Relaxed structures: Na2Mg2PAs

In Na2Mg2PAs, every Na atom was replaced by K or Cs. Each began in the structure of Na2Mg2PAs, and the atoms and the lattice relaxed within its symmetry.

Na2Mg2PAs (P4mm), relaxed in PBEsol (VASP):
{"group": "P4mm", "cell": {"a": 4.33, "c": 7.013}, "sites": [["As", "1a", 0, 0, 0.4142], ["Mg", "2c", 0, 0.5, 0.6366], ["Na", "1a", 0, 0, 0.9974], ["Na", "1b", 0.5, 0.5, 0.2609], ["P", "1b", 0.5, 0.5, 0.8441]]}

K2Mg2PAs (P4mm), relaxed in PBEsol (VASP):
{"group": "P4mm", "cell": {"a": 4.474, "c": 7.629}, "sites": [["As", "1a", 0, 0, 0.4383], ["K", "1a", 0, 0, 0.988], ["K", "1b", 0.5, 0.5, 0.2723], ["Mg", "2c", 0, 0.5, 0.6358], ["P", "1b", 0.5, 0.5, 0.8196]]}

Cs2Mg2PAs (P4mm), relaxed in PBEsol (VASP):
{"group": "P4mm", "cell": {"a": 4.549, "c": 8.457}, "sites": [["As", "1a", 0, 0, 0.461], ["Cs", "1a", 0, 0, 0.9847], ["Cs", "1b", 0.5, 0.5, 0.2759], ["Mg", "2c", 0, 0.5, 0.6354], ["P", "1b", 0.5, 0.5, 0.7973]]}
